Relaxed structures: Mg2ZnCdTe4

Biaxial strain was applied to Mg2ZnCdTe4 in the (001) plane. Positive strain is tensile. Indices refer to the conventional cell of the ordered crystal (Pm). The atoms and the rest of the lattice relaxed, so that the only stress is the imposed one.

Mg2ZnCdTe4 (Pm), relaxed in AM05 (SIESTA):
{"group": "Pm", "cell": {"a": 7.433, "b": 4.545, "c": 7.889, "beta": 90.07}, "sites": [["Cd", "1b", 0.002, 0.5, 0.4203], ["Mg", "1a", 0.999, 0, 0.9136], ["Mg", "1b", 0.4979, 0.5, 0.0829], ["Te", "1a", 0.3773, 0, 0.9054], ["Te", "1a", 0.8588, 0, 0.5844], ["Te", "1b", 0.3844, 0.5, 0.4272], ["Te", "1b", 0.8757, 0.5, 0.0825], ["Zn", "1a", 0.4971, 0, 0.5837]]}

Mg2ZnCdTe4 (Pm), -2.4% biaxial strain in the (001) plane, relaxed in r2SCAN (our DFT code):
{"group": "Pm", "cell": {"a": 7.241, "b": 4.403, "c": 8.027, "beta": 90.12}, "sites": [["Cd", "1b", 0.0011, 0.5, 0.4216], ["Mg", "1a", 0.9973, 0, 0.9163], ["Mg", "1b", 0.4942, 0.5, 0.0804], ["Te", "1a", 0.3781, 0, 0.8962], ["Te", "1a", 0.8598, 0, 0.5945], ["Te", "1b", 0.3888, 0.5, 0.42], ["Te", "1b", 0.8759, 0.5, 0.0897], ["Zn", "1a", 0.497, 0, 0.5812]]}

Mg2ZnCdTe4 (Pm), -2.4% biaxial strain in the (001) plane, relaxed in PBEsol (our DFT code):
{"group": "Pm", "cell": {"a": 7.183, "b": 4.37, "c": 7.996, "beta": 90.12}, "sites": [["Cd", "1b", 0.0018, 0.5, 0.4234], ["Mg", "1a", 0.9965, 0, 0.9171], ["Mg", "1b", 0.4925, 0.5, 0.0798], ["Te", "1a", 0.3791, 0, 0.8927], ["Te", "1a", 0.8601, 0, 0.5943], ["Te", "1b", 0.3887, 0.5, 0.42], ["Te", "1b", 0.8764, 0.5, 0.0934], ["Zn", "1a", 0.4972, 0, 0.5792]]}

Mg2ZnCdTe4 (Pm), -2.4% biaxial strain in the (001) plane, relaxed in OFR2 (VASP):
{"group": "Pm", "cell": {"a": 7.176, "b": 4.356, "c": 7.965, "beta": 90.13}, "sites": [["Cd", "1b", 0.0016, 0.5, 0.4215], ["Mg", "1a", 0.9972, 0, 0.9161], ["Mg", "1b", 0.494, 0.5, 0.0806], ["Te", "1a", 0.3782, 0, 0.8955], ["Te", "1a", 0.8595, 0, 0.5949], ["Te", "1b", 0.3893, 0.5, 0.4197], ["Te", "1b", 0.8758, 0.5, 0.0902], ["Zn", "1a", 0.4965, 0, 0.5815]]}

Mg2ZnCdTe4 (Pm), -2.4% biaxial strain in the (001) plane, relaxed in AM05 (SIESTA):
{"group": "Pm", "cell": {"a": 7.255, "b": 4.436, "c": 8.081, "beta": 90.1}, "sites": [["Cd", "1b", 0.0006, 0.5, 0.422], ["Mg", "1a", 0.996, 0, 0.9164], ["Mg", "1b", 0.4932, 0.5, 0.0807], ["Te", "1a", 0.379, 0, 0.8964], ["Te", "1a", 0.862, 0, 0.5927], ["Te", "1b", 0.3878, 0.5, 0.4198], ["Te", "1b", 0.8772, 0.5, 0.0915], ["Zn", "1a", 0.4965, 0, 0.5806]]}

Mg2ZnCdTe4 (Pm), -1.2% biaxial strain in the (001) plane, relaxed in r2SCAN (our DFT code):
{"group": "Pm", "cell": {"a": 7.33, "b": 4.457, "c": 7.934, "beta": 90.1}, "sites": [["Cd", "1b", 0.002, 0.5, 0.4212], ["Mg", "1a", 0.9985, 0, 0.9153], ["Mg", "1b", 0.4964, 0.5, 0.0811], ["Te", "1a", 0.3772, 0, 0.9003], ["Te", "1a", 0.8582, 0, 0.5907], ["Te", "1b", 0.3872, 0.5, 0.4233], ["Te", "1b", 0.8752, 0.5, 0.0856], ["Zn", "1a", 0.4974, 0, 0.5825]]}

Mg2ZnCdTe4 (Pm), -1.2% biaxial strain in the (001) plane, relaxed in PBEsol (our DFT code):
{"group": "Pm", "cell": {"a": 7.271, "b": 4.424, "c": 7.898, "beta": 90.11}, "sites": [["Cd", "1b", 0.0024, 0.5, 0.4226], ["Mg", "1a", 0.998, 0, 0.9155], ["Mg", "1b", 0.4951, 0.5, 0.0812], ["Te", "1a", 0.3783, 0, 0.8974], ["Te", "1a", 0.8582, 0, 0.5899], ["Te", "1b", 0.3868, 0.5, 0.4239], ["Te", "1b", 0.8759, 0.5, 0.0887], ["Zn", "1a", 0.4974, 0, 0.5809]]}

Mg2ZnCdTe4 (Pm), -1.2% biaxial strain in the (001) plane, relaxed in OFR2 (VASP):
{"group": "Pm", "cell": {"a": 7.264, "b": 4.41, "c": 7.87, "beta": 90.1}, "sites": [["Cd", "1b", 0.0028, 0.5, 0.4212], ["Mg", "1a", 0.9982, 0, 0.9152], ["Mg", "1b", 0.4959, 0.5, 0.0812], ["Te", "1a", 0.3769, 0, 0.8995], ["Te", "1a", 0.8581, 0, 0.591], ["Te", "1b", 0.3878, 0.5, 0.4232], ["Te", "1b", 0.8748, 0.5, 0.0863], ["Zn", "1a", 0.4978, 0, 0.5825]]}

Mg2ZnCdTe4 (Pm), -1.2% biaxial strain in the (001) plane, relaxed in AM05 (SIESTA):
{"group": "Pm", "cell": {"a": 7.345, "b": 4.491, "c": 7.983, "beta": 90.11}, "sites": [["Cd", "1b", 0.0014, 0.5, 0.4213], ["Mg", "1a", 0.9976, 0, 0.915], ["Mg", "1b", 0.4956, 0.5, 0.0818], ["Te", "1a", 0.3781, 0, 0.9008], ["Te", "1a", 0.8602, 0, 0.5886], ["Te", "1b", 0.3861, 0.5, 0.4235], ["Te", "1b", 0.8764, 0.5, 0.0869], ["Zn", "1a", 0.4967, 0, 0.5821]]}

Mg2ZnCdTe4 (Pm), +1.2% biaxial strain in the (001) plane, relaxed in r2SCAN (our DFT code):
{"group": "Pm", "cell": {"a": 7.509, "b": 4.565, "c": 7.758, "beta": 90.06}, "sites": [["Cd", "1b", 0.0034, 0.5, 0.4207], ["Mg", "1a", 0.0007, 0, 0.9135], ["Mg", "1b", 0.5004, 0.5, 0.0822], ["Te", "1a", 0.3756, 0, 0.9083], ["Te", "1a", 0.8553, 0, 0.5834], ["Te", "1b", 0.3843, 0.5, 0.4294], ["Te", "1b", 0.8742, 0.5, 0.0776], ["Zn", "1a", 0.4982, 0, 0.5848]]}

Mg2ZnCdTe4 (Pm), +1.2% biaxial strain in the (001) plane, relaxed in PBEsol (our DFT code):
{"group": "Pm", "cell": {"a": 7.448, "b": 4.531, "c": 7.712, "beta": 90.08}, "sites": [["Cd", "1b", 0.0035, 0.5, 0.4215], ["Mg", "1a", 0.0008, 0, 0.913], ["Mg", "1b", 0.4998, 0.5, 0.083], ["Te", "1a", 0.3767, 0, 0.9063], ["Te", "1a", 0.8549, 0, 0.5818], ["Te", "1b", 0.3833, 0.5, 0.4308], ["Te", "1b", 0.8751, 0.5, 0.0797], ["Zn", "1a", 0.4981, 0, 0.5837]]}

Mg2ZnCdTe4 (Pm), +1.2% biaxial strain in the (001) plane, relaxed in OFR2 (VASP):
{"group": "Pm", "cell": {"a": 7.441, "b": 4.517, "c": 7.682, "beta": 90.08}, "sites": [["Cd", "1b", 0.004, 0.5, 0.4204], ["Mg", "1a", 0.0011, 0, 0.9132], ["Mg", "1b", 0.5002, 0.5, 0.0829], ["Te", "1a", 0.3755, 0, 0.9082], ["Te", "1a", 0.8549, 0, 0.583], ["Te", "1b", 0.3844, 0.5, 0.4299], ["Te", "1b", 0.8739, 0.5, 0.0774], ["Zn", "1a", 0.4982, 0, 0.5849]]}

Mg2ZnCdTe4 (Pm), +1.2% biaxial strain in the (001) plane, relaxed in AM05 (SIESTA):
{"group": "Pm", "cell": {"a": 7.523, "b": 4.6, "c": 7.799, "beta": 90.02}, "sites": [["Cd", "1b", 0.0028, 0.5, 0.4197], ["Mg", "1a", 0, 0, 0.9123], ["Mg", "1b", 0.5, 0.5, 0.0836], ["Te", "1a", 0.3763, 0, 0.9097], ["Te", "1a", 0.8572, 0, 0.5805], ["Te", "1b", 0.383, 0.5, 0.4305], ["Te", "1b", 0.8754, 0.5, 0.0784], ["Zn", "1a", 0.4974, 0, 0.5852]]}

Mg2ZnCdTe4 (Pm), +2.4% biaxial strain in the (001) plane, relaxed in r2SCAN (our DFT code):
{"group": "Pm", "cell": {"a": 7.598, "b": 4.619, "c": 7.675, "beta": 90.04}, "sites": [["Cd", "1b", 0.0038, 0.5, 0.4206], ["Mg", "1a", 0.0016, 0, 0.9129], ["Mg", "1b", 0.5022, 0.5, 0.0825], ["Te", "1a", 0.3749, 0, 0.912], ["Te", "1a", 0.8541, 0, 0.58], ["Te", "1b", 0.3831, 0.5, 0.4322], ["Te", "1b", 0.8739, 0.5, 0.0739], ["Zn", "1a", 0.4986, 0, 0.5859]]}

Mg2ZnCdTe4 (Pm), +2.4% biaxial strain in the (001) plane, relaxed in PBEsol (our DFT code):
{"group": "Pm", "cell": {"a": 7.536, "b": 4.585, "c": 7.623, "beta": 90.06}, "sites": [["Cd", "1b", 0.0039, 0.5, 0.4213], ["Mg", "1a", 0.0019, 0, 0.9121], ["Mg", "1b", 0.5018, 0.5, 0.0836], ["Te", "1a", 0.376, 0, 0.9106], ["Te", "1a", 0.8535, 0, 0.5782], ["Te", "1b", 0.3819, 0.5, 0.4339], ["Te", "1b", 0.8747, 0.5, 0.0755], ["Zn", "1a", 0.4984, 0, 0.5849]]}

Mg2ZnCdTe4 (Pm), +2.4% biaxial strain in the (001) plane, relaxed in OFR2 (VASP):
{"group": "Pm", "cell": {"a": 7.529, "b": 4.571, "c": 7.592, "beta": 90.08}, "sites": [["Cd", "1b", 0.0047, 0.5, 0.4199], ["Mg", "1a", 0.0021, 0, 0.9121], ["Mg", "1b", 0.502, 0.5, 0.0836], ["Te", "1a", 0.3747, 0, 0.9127], ["Te", "1a", 0.8536, 0, 0.5789], ["Te", "1b", 0.3832, 0.5, 0.4333], ["Te", "1b", 0.8734, 0.5, 0.0729], ["Zn", "1a", 0.4985, 0, 0.5866]]}

Mg2ZnCdTe4 (Pm), +2.4% biaxial strain in the (001) plane, relaxed in AM05 (SIESTA):
{"group": "Pm", "cell": {"a": 7.612, "b": 4.654, "c": 7.71, "beta": 90.03}, "sites": [["Cd", "1b", 0.0031, 0.5, 0.419], ["Mg", "1a", 0.0014, 0, 0.9115], ["Mg", "1b", 0.5017, 0.5, 0.0845], ["Te", "1a", 0.3759, 0, 0.914], ["Te", "1a", 0.856, 0, 0.5769], ["Te", "1b", 0.3813, 0.5, 0.4339], ["Te", "1b", 0.8749, 0.5, 0.0737], ["Zn", "1a", 0.4979, 0, 0.5865]]}

Mg2ZnCdTe4 (Pm), +2.4% biaxial strain in the (001) plane, other dimensions held, relaxed in r2SCAN (our DFT code):
{"group": "Pm", "cell": {"a": 7.598, "b": 4.619, "c": 7.845, "beta": 90.08}, "sites": [["Cd", "1b", 0.0025, 0.5, 0.4206], ["Mg", "1a", 0.0005, 0, 0.9134], ["Mg", "1b", 0.5008, 0.5, 0.0822], ["Te", "1a", 0.3759, 0, 0.9081], ["Te", "1a", 0.8556, 0, 0.5832], ["Te", "1b", 0.3838, 0.5, 0.4295], ["Te", "1b", 0.8747, 0.5, 0.0777], ["Zn", "1a", 0.4984, 0, 0.5853]]}

Mg2ZnCdTe4 (Pm), +2.4% biaxial strain in the (001) plane, other dimensions held, relaxed in PBEsol (our DFT code):
{"group": "Pm", "cell": {"a": 7.536, "b": 4.585, "c": 7.804, "beta": 90.09}, "sites": [["Cd", "1b", 0.0026, 0.5, 0.4214], ["Mg", "1a", 0.0005, 0, 0.9129], ["Mg", "1b", 0.5002, 0.5, 0.083], ["Te", "1a", 0.377, 0, 0.9061], ["Te", "1a", 0.8552, 0, 0.5816], ["Te", "1b", 0.3828, 0.5, 0.4309], ["Te", "1b", 0.8756, 0.5, 0.08], ["Zn", "1a", 0.4983, 0, 0.5842]]}

Mg2ZnCdTe4 (Pm), +2.4% biaxial strain in the (001) plane, other dimensions held, relaxed in OFR2 (VASP):
{"group": "Pm", "cell": {"a": 7.529, "b": 4.571, "c": 7.773, "beta": 90.1}, "sites": [["Cd", "1b", 0.0031, 0.5, 0.4207], ["Mg", "1a", 0.0009, 0, 0.9132], ["Mg", "1b", 0.5007, 0.5, 0.0827], ["Te", "1a", 0.3759, 0, 0.9078], ["Te", "1a", 0.8551, 0, 0.583], ["Te", "1b", 0.3839, 0.5, 0.4298], ["Te", "1b", 0.8745, 0.5, 0.0779], ["Zn", "1a", 0.4981, 0, 0.5849]]}

Mg2ZnCdTe4 (Pm), +2.4% biaxial strain in the (001) plane, other dimensions held, relaxed in AM05 (SIESTA):
{"group": "Pm", "cell": {"a": 7.612, "b": 4.654, "c": 7.888, "beta": 90.07}, "sites": [["Cd", "1b", 0.0019, 0.5, 0.4199], ["Mg", "1a", 0.0001, 0, 0.9126], ["Mg", "1b", 0.5002, 0.5, 0.0835], ["Te", "1a", 0.3768, 0, 0.9091], ["Te", "1a", 0.8575, 0, 0.5807], ["Te", "1b", 0.3822, 0.5, 0.4304], ["Te", "1b", 0.8758, 0.5, 0.0785], ["Zn", "1a", 0.4977, 0, 0.5853]]}
